Crystal record: NaNi3C (P6/mmm)

The starting structure is that of NaPt3B (P6/mmm), with Pt replaced by Ni, and B replaced by C.

VASP relaxed the atoms and the lattice in PBE, with PBE PAW potentials (C, Na_pv, Ni_pv), a 520 eV cutoff, Gaussian smearing of 0.1 eV and 6×6×6 k-points along the computed cell's own vectors. The spins are collinear and spin–orbit coupling is left out, so no moment has an orbital part. An atom's moment is the part within a sphere round it, so the atoms' moments needn't add up to the cell's.

Computing times, on virtual CPUs of a shared server
Method | k-points | Work | Runs | Total CPU time
PBE (VASP) | 6×6×6 | 1 cell of 10 atoms, relaxed | 5 | 71 min
A total includes any relaxation, mostly from another method's geometry, and further runs for band edges, spin states, other properties or references, whose cells and meshes can differ.

The PBE formation energy is against the pure elements, each relaxed by the same method, and has no fitted corrections. In a test on known compounds, such values lay typically 0.05 eV per atom from measured enthalpies, and over 0.18 in one case of ten.

Property | Method and value
Net spin moment of the 10-atom cell | PBE gives 0.00 μB
Formation energy | PBE gives 0.138 eV/atom
Volume | PBE gives 11.37 Å³ per atom

In PBE the state given has no atom with a moment of 0.1 μB or more, and no gap or one of under 0.1 eV. Its spins started with sizes of 1.5 μB on Ni. The crystal was first relaxed from a start with parallel spins, and two other patterns of signs were then tried at that geometry. Both ended with much the same moments as the first. An order that wasn't tried may lie lower. The relaxation kept the symmetry of the atoms and their starting spins. Any distortions of under 0.02 Å were then averaged out.

As the formation energy is positive, the crystal is unstable against its elements in this method.

The crystal is hexagonal, P6/mmm (No. 191), with a = 5.157 Å, c = 4.936 Å. These and the sites are of the conventional cell, and the computed one has 10 atoms.

Element | Site | Position | Spin moment in PBE (μB)
C | 2d | 1/3, 2/3, 1/2 | 0.00
Na | 1b | 0, 0, 1/2 | 0.00
Na | 1a | 0, 0, 0 | 0.00
Ni | 6i | 0, 1/2, 0.2509 | 0.00